Computed properties of PdPtNi2 (Cmmm)

This crystal was built from FePtNi2 (Cmmm; itself made from NiFe by substitution) by replacing Fe by Pd.

How was it computed?
The geometry is from PBEsol (VASP, 500 eV cutoff) under symmetry constraints. Values from the machine-learned potential MACE-MPA-0 follow a separate relaxation.

Computing times, on virtual CPUs of a shared server
Method | k-points | One run
PBEsol (VASP) | 9×9×14 | 4.4 min on 1 CPU
LAK (VASP) | 9×9×14 | 10 min on 4 CPUs
MACE-MPA-0 | n/a | under 1 s on 1 CPU
One run is the wall time to compute the 4-atom cell from scratch, at fixed geometry with those k-points, plus any analysis of its bands, orbitals and charges, which differs between methods.

The plasma energy is the unscreened one, from the bands' slopes on the Fermi surface, which was sampled on a fine grid of its own, and not on the k-mesh. It is not the plasmon's energy, which is shifted by transitions between bands. Among metals that have been measured, Drude fits to optical data mostly come within 10% of such values for simple and noble metals. They are up to about 40% lower for transition metals and their compounds, and lower still for strongly correlated ones. The mean over directions is a root mean square. Spin-orbit coupling can matter with Pt: in tests on metals with 5d elements, it lowered the plasma energy by 5% typically and 17% at most. Bulk PdPtNi2 was computed with parallel spins. At its relaxed geometry under PBEsol, the lower of two antiparallel starts ends about 35 meV per magnetic atom higher, and no other order was tried.

Where are the atoms?
{"space_group": "Cmmm (No. 65)", "abc_angstrom": [5.344, 7.127, 2.668], "angles": [90, 90, 90], "sites": [["Pd", "2b", 0, 0.5, 0], ["Ni", "4f", 0.25, 0.25, 0.5], ["Pt", "2a", 0, 0, 0]]}

What does the calculation predict?
Property | Method and value
Formation energy (eV/atom) | PBEsol gives −0.037, MACE-MPA-0 gives −0.046
Spin moment per atom (μB) | PBEsol gives 0.51
Volume per atom (Å³) | PBEsol gives 12.70, MACE-MPA-0 gives 13.29
Drude plasma energy (mean over directions), in eV | PBEsol gives 6.41

It has no band gap in PBEsol, and the states at the Fermi level are mainly Ni d.

What is known of its stability?
At 0 K, MACE-MPA-0 finds no imaginary vibration in a supercell of 64 atoms.